Relaxed structures: LaRu2GeN

One point defect at a time was put into LaRu2GeN: Ge vacancy; Ru vacancy; La vacancy. The perfect cell has 30 atoms. Its lattice was held, and the atoms relaxed.

LaRu2GeN (Cmcm), relaxed in PBEsol:
{"group": "Cmcm", "cell": {"a": 3.928, "b": 11.216, "c": 7.233}, "sites": [["Ge", "4c", 0, 0.2712, 0.25], ["La", "4c", 0, 0.4502, 0.75], ["N", "4a", 0, 0, 0], ["Ru", "8f", 0, 0.162, 0.5555]]}

A neutral Ge vacancy in LaRu2GeN (Cmcm), 30-atom cell, relaxed in r2SCAN:
{"group": "C2", "cell": {"a": 11.874, "b": 11.321, "c": 8.278, "beta": 118.56}, "sites": [["Ge", "2a", 0, 0.0245, 0], ["Ge", "4c", 0.1546, 0.5219, 0.9814], ["Ge", "4c", 0.1655, 0.4817, 0.5075], ["La", "2a", 0, 0.2991, 0], ["La", "2b", 0, 0.7142, 0.5], ["La", "4c", 0.1658, 0.2008, 0.4918], ["La", "4c", 0.1706, 0.7979, 0.0109], ["N", "4c", 0.0807, 0.2324, 0.736], ["N", "4c", 0.0828, 0.7559, 0.2558], ["N", "4c", 0.2467, 0.7589, 0.7536], ["Ru", "4c", 0.063, 0.3997, 0.6948], ["Ru", "4c", 0.0709, 0.5925, 0.2018], ["Ru", "4c", 0.1003, 0.9191, 0.3045], ["Ru", "4c", 0.1004, 0.0649, 0.7831], ["Ru", "4c", 0.2277, 0.0932, 0.1814], ["Ru", "4c", 0.2284, 0.9227, 0.7007]]}

A neutral Ge vacancy in LaRu2GeN (Cmcm), 30-atom cell, relaxed in PBEsol:
{"group": "C2", "cell": {"a": 11.785, "b": 11.216, "c": 8.231, "beta": 118.51}, "sites": [["Ge", "2a", 0, 0.0247, 0], ["Ge", "4c", 0.1562, 0.5215, 0.9846], ["Ge", "4c", 0.1646, 0.4821, 0.5072], ["La", "2a", 0, 0.2993, 0], ["La", "2b", 0, 0.7132, 0.5], ["La", "4c", 0.1664, 0.2009, 0.4928], ["La", "4c", 0.1701, 0.7982, 0.0104], ["N", "4c", 0.0803, 0.2325, 0.7356], ["N", "4c", 0.0821, 0.7563, 0.2548], ["N", "4c", 0.2466, 0.7584, 0.7537], ["Ru", "4c", 0.0635, 0.4002, 0.6958], ["Ru", "4c", 0.0705, 0.5922, 0.201], ["Ru", "4c", 0.0995, 0.0652, 0.783], ["Ru", "4c", 0.0997, 0.9199, 0.3077], ["Ru", "4c", 0.2277, 0.9219, 0.6961], ["Ru", "4c", 0.2277, 0.0928, 0.1816]]}

A neutral Ru vacancy in LaRu2GeN (Cmcm), 30-atom cell, relaxed in r2SCAN:
29
Lattice="5.9369 5.6603 0 5.9369 -5.6603 0 3.958 0 -7.2701" pbc="T T T"
N 9.88 -5.633 -7.243
N 7.935 0.021 -7.228
Ru 9.88 -3.8 -6.897
Ru 7.927 1.852 -6.866
Ge 7.891 -3.06 -5.469
La 9.932 -0.534 -5.456
La 13.802 -0.535 -5.497
Ge 9.922 2.599 -5.483
La 5.943 -0.562 -5.433
Ge 5.938 2.547 -5.422
Ru 11.871 1.861 -4.067
Ru 9.885 -3.829 -4.022
Ru 7.926 1.86 -3.976
N 11.871 0.019 -3.686
N 3.951 -0.006 -3.646
N 7.928 0.017 -3.609
Ru 3.92 -1.826 -3.238
Ru 7.934 -1.822 -3.213
Ru 5.95 3.858 -3.249
Ge 5.911 -2.605 -1.873
Ge 9.926 -2.62 -1.835
La 1.981 0.547 -1.825
Ge 7.911 3.124 -1.761
La 6.014 0.56 -1.712
La 9.816 0.557 -1.709
Ru 7.913 -2.001 -0.449
Ru 4.02 -1.781 -0.427
Ru 5.889 3.884 -0.437
N 7.918 -0.183 -0.092

A neutral Ru vacancy in LaRu2GeN (Cmcm), 30-atom cell, relaxed in PBEsol:
29
Lattice="5.8924 5.608 0 5.8924 -5.608 0 3.9283 0 -7.2331" pbc="T T T"
N 9.808 -5.579 -7.205
N 7.875 0.023 -7.192
Ru 9.805 -3.757 -6.852
Ru 7.869 1.842 -6.823
Ge 7.811 -3.032 -5.46
La 13.705 -0.537 -5.467
Ge 9.868 2.573 -5.469
La 5.897 -0.549 -5.401
La 9.853 -0.536 -5.426
Ge 5.894 2.532 -5.394
Ru 9.8 -3.79 -4.011
Ru 11.783 1.836 -4.045
Ru 7.876 1.85 -3.959
N 11.787 0.009 -3.661
N 3.914 -0.009 -3.631
N 7.87 0.018 -3.597
Ru 3.888 -1.82 -3.22
Ru 7.873 -1.809 -3.203
Ru 5.91 3.81 -3.223
Ge 5.873 -2.584 -1.862
Ge 9.844 -2.598 -1.826
La 1.967 0.54 -1.811
La 5.96 0.556 -1.716
La 9.75 0.551 -1.705
Ge 7.854 3.074 -1.722
Ru 7.852 -1.964 -0.44
Ru 3.992 -1.768 -0.43
Ru 5.843 3.843 -0.434
N 7.857 -0.152 -0.095

A neutral La vacancy in LaRu2GeN (Cmcm), 30-atom cell, relaxed in r2SCAN:
{"group": "C2", "cell": {"a": 11.874, "b": 11.321, "c": 8.278, "beta": 118.56}, "sites": [["Ge", "2a", 0, 0.0211, 0], ["Ge", "2b", 0, 0.968, 0.5], ["Ge", "4c", 0.1599, 0.486, 0.499], ["Ge", "4c", 0.1679, 0.5214, 0.0035], ["La", "2a", 0, 0.2981, 0], ["La", "4c", 0.1586, 0.7974, 0.9746], ["La", "4c", 0.1695, 0.2016, 0.5035], ["N", "4c", 0.0831, 0.2501, 0.7477], ["N", "4c", 0.0899, 0.7512, 0.2425], ["N", "4c", 0.2421, 0.2495, 0.2477], ["Ru", "4c", 0.0667, 0.5901, 0.1951], ["Ru", "4c", 0.0669, 0.4124, 0.698], ["Ru", "4c", 0.1006, 0.0881, 0.8017], ["Ru", "4c", 0.1078, 0.9101, 0.3065], ["Ru", "4c", 0.2301, 0.0893, 0.194], ["Ru", "4c", 0.234, 0.9092, 0.6889]]}

A neutral La vacancy in LaRu2GeN (Cmcm), 30-atom cell, relaxed in PBEsol:
{"group": "C2", "cell": {"a": 11.785, "b": 11.216, "c": 8.231, "beta": 118.51}, "sites": [["Ge", "2a", 0, 0.0205, 0], ["Ge", "2b", 0, 0.9675, 0.5], ["Ge", "4c", 0.1597, 0.4871, 0.4993], ["Ge", "4c", 0.1676, 0.5209, 0.0029], ["La", "2a", 0, 0.2981, 0], ["La", "4c", 0.1593, 0.7977, 0.9769], ["La", "4c", 0.1689, 0.2014, 0.503], ["N", "4c", 0.0833, 0.2493, 0.7478], ["N", "4c", 0.0894, 0.7513, 0.2435], ["N", "4c", 0.2429, 0.25, 0.2477], ["Ru", "4c", 0.0661, 0.59, 0.1941], ["Ru", "4c", 0.0666, 0.4119, 0.6972], ["Ru", "4c", 0.1007, 0.0869, 0.802], ["Ru", "4c", 0.1084, 0.9109, 0.3074], ["Ru", "4c", 0.2299, 0.0892, 0.1927], ["Ru", "4c", 0.2344, 0.9102, 0.6888]]}
